Computed properties of NbVSe4 (Cmmm)

This crystal was derived from WVSe4 (Cmmm; itself made from VO2 by substitution) by replacing W by Nb.

The geometry is from PBE (VASP, 500 eV cutoff) under symmetry constraints. Values from the machine-learned potential MACE-MPA-0 follow a separate relaxation.

Computing times, on virtual CPUs of a shared server
Method | k-points | One run
PBE (VASP) | 6×6×11 | 4.6 min on 2 CPUs
MACE-MPA-0 | n/a | under 1 s on 1 CPU
One run is the wall time to compute the 6-atom cell from scratch, at fixed geometry with those k-points, plus any analysis of its bands, orbitals and charges, which differs between methods.

A machine-learned potential finds that this structure, once disturbed, distorts and gains at least 33 meV per atom. The density of states is a broadened average over interpolated bands, and can be 20% or more from the value at the Fermi level itself. Bulk NbVSe4 was computed with parallel spins. At its relaxed geometry under PBE, one antiparallel start ends about 20 meV per magnetic atom lower, so the moment, gap and stability given are not the ground state's.

data_NbVSe4
_symmetry_space_group_name_H-M 'Cmmm'
_symmetry_Int_Tables_number 65
_cell_length_a 8.751
_cell_length_b 8.859
_cell_length_c 3.492
_cell_angle_alpha 90
_cell_angle_beta 90
_cell_angle_gamma 90
loop_
_atom_site_label
_atom_site_fract_x
_atom_site_fract_y
_atom_site_fract_z
V1 0 0 0
Se1 0 0.2897 0
Se2 0.1993 0 0.5
Nb1 0 0.5 0.5

At 0 K, MACE-MPA-0 finds almost no stiffness against one strain.

Property | PBE | MACE-MPA-0
Formation energy (eV/atom) | −0.597 | −0.607
Spin moment per atom (μB) | 0.25 | n/a
Volume per atom (Å³) | 22.56 | 22.62
Density of states at E_F (states/eV per atom) | 0.78 | n/a

It has no band gap in PBE.